Relaxed structures: Ba2SnTiO6

The crystal structure of Ba2SnTiO6 was changed from P4mm to Fm-3m or Pm. The composition was held, and the atoms and the lattice relaxed within each structure's symmetry.

Ba2SnTiO6 (P4mm), started as P4mm, relaxed in rSCAN (VASP):
{"group": "P4mm", "cell": {"a": 5.72, "c": 4.127}, "sites": [["Ba", "2c", 0, 0.5, 0.9985], ["O", "1a", 0, 0, 0.0291], ["O", "1b", 0.5, 0.5, 0.0077], ["O", "4d", 0.2439, 0.2439, 0.5115], ["Sn", "1b", 0.5, 0.5, 0.5064], ["Ti", "1a", 0, 0, 0.4716]]}

Ba2SnTiO6 (Fm-3m), relaxed in rSCAN (VASP):
{"group": "Fm-3m", "cell": {"a": 8.117}, "sites": [["Ba", "8c", 0.25, 0.25, 0.25], ["O", "24e", 0, 0, 0.2443], ["Sn", "4b", 0, 0, 0.5], ["Ti", "4a", 0, 0, 0]]}
